Relaxed structures: VSnO4

Films of VSnO4 with (110) faces were cut to different thicknesses. Each has the bulk's composition, and bare surfaces. Indices refer to the conventional cell of the ordered crystal (I41md). On the tetragonal axes of the simpler crystal in which V and Sn aren't told apart, (110) is of the type {100}. The in-plane lattice was held at the bulk's, and all atoms relaxed.

The (110) surface of VSnO4 (I41md), 4.6 Å film, spin-polarized, relaxed in r2SCAN:
12
Lattice="5.5506 0.0292 0 -2.1189 5.1303 0 0 0 17.1508" pbc="T T F"
O 1.958 0.306 6.442
O 4.043 3.177 6.486
Sn 3.554 1.308 7.373
V -0.407 4.068 7.47
O 1.397 4.426 8.126
O -0.265 2.171 8.363
O -1.325 4.736 8.787
O 2.457 1.861 9.024
V 0.652 1.503 9.681
Sn 2.495 3.873 9.778
O 5.102 0.611 10.665
O 0.898 2.871 10.708

The (110) surface of VSnO4 (I41md), 4.6 Å film, spin-polarized, relaxed in PBEsol:
12
Lattice="5.549 0 0 -2.1452 5.1176 0 0 0 17.1508" pbc="T T F"
O 1.963 0.283 6.414
O 4.043 3.136 6.463
Sn 3.551 1.279 7.373
V -0.431 4.057 7.467
O 1.362 4.377 8.113
O -0.291 2.198 8.39
O -1.364 4.757 8.761
O 2.434 1.818 9.038
V 0.641 1.499 9.684
Sn 2.478 3.838 9.778
O 5.116 0.577 10.687
O 0.891 2.842 10.737

The (110) surface of VSnO4 (I41md), 6.9 Å film, spin-polarized, relaxed in r2SCAN:
18
Lattice="5.5506 0.0292 0 -2.1189 5.1303 0 0 0 19.461" pbc="T T F"
O 2.119 0.24 6.487
O 4.075 3.1 6.484
Sn 3.68 1.284 7.422
V -0.351 3.973 7.477
O 1.512 4.465 8.124
O -0.128 2.031 8.253
O -1.292 4.611 8.85
O 2.525 1.965 8.893
V 0.873 1.312 9.731
Sn 2.536 3.813 9.731
O 4.752 0.591 10.611
O 0.836 3.088 10.568
O 1.923 0.667 11.208
O 3.533 3.12 11.337
V 3.799 1.212 11.984
Sn -0.238 3.89 12.039
O -0.598 2.047 12.974
O 1.284 4.956 12.977

The (110) surface of VSnO4 (I41md), 6.9 Å film, spin-polarized, relaxed in PBEsol (doubtful):
18
Lattice="5.549 0 0 -2.1452 5.1176 0 0 0 19.461" pbc="T T F"
O 2.055 0.196 6.479
O 4.1 3.113 6.48
Sn 3.704 1.237 7.366
V -0.364 3.969 7.515
O 1.442 4.384 8.123
O -0.119 2.07 8.316
O 2.501 1.92 8.868
O -1.335 4.635 8.862
V 0.881 1.325 9.731
Sn 2.506 3.768 9.731
O 4.791 0.561 10.599
O 0.804 3.048 10.593
O 1.955 0.691 11.145
O 3.486 3.025 11.338
V 3.802 1.198 11.946
Sn -0.292 3.894 12.095
O -0.613 1.971 12.982
O 1.286 4.984 12.981

The (110) surface of VSnO4 (I41md), 9.2 Å film, spin-polarized, relaxed in r2SCAN:
24
Lattice="5.5506 0.0292 0 -2.1189 5.1303 0 0 0 21.7712" pbc="T T F"
O 2.06 0.303 6.471
O 4.068 3.103 6.468
V -0.393 4.035 7.442
Sn 3.615 1.334 7.455
O 1.462 4.495 8.083
O -0.179 2.052 8.282
O -1.33 4.656 8.808
O 2.437 2.016 8.889
V 0.775 1.334 9.735
Sn 2.479 3.887 9.734
O 4.729 0.616 10.59
O 0.836 3.079 10.578
O 1.954 0.602 11.181
O 3.612 3.094 11.193
V 3.551 1.349 12.037
Sn -0.296 3.872 12.037
O -0.338 2.001 12.882
O 1.445 4.671 12.964
O 2.596 2.067 13.489
O -1.313 4.48 13.688
Sn 0.84 1.319 14.316
V 2.382 4.05 14.329
O 4.836 0.318 15.301
O 1.293 3.088 15.303

The (110) surface of VSnO4 (I41md), 9.2 Å film, spin-polarized, relaxed in PBEsol (doubtful):
24
Lattice="5.549 0 0 -2.1452 5.1176 0 0 0 21.7712" pbc="T T F"
O 1.956 0.286 6.445
O 4.117 3.124 6.425
Sn 3.608 1.297 7.356
V -0.401 4.042 7.459
O 1.383 4.402 8.06
O -0.19 2.103 8.347
O -1.369 4.679 8.804
O 2.424 1.951 8.876
V 0.733 1.357 9.688
Sn 2.467 3.841 9.708
O 4.804 0.577 10.599
O 0.861 2.999 10.622
O 3.636 2.999 11.149
O 2.029 0.577 11.172
V 3.507 1.357 12.083
Sn -0.308 3.841 12.063
O -0.351 1.951 12.896
O 1.405 4.679 12.968
O 2.585 2.103 13.424
O -1.391 4.402 13.711
V 2.374 4.042 14.312
Sn 0.834 1.297 14.416
O 4.731 0.286 15.326
O 1.342 3.124 15.347
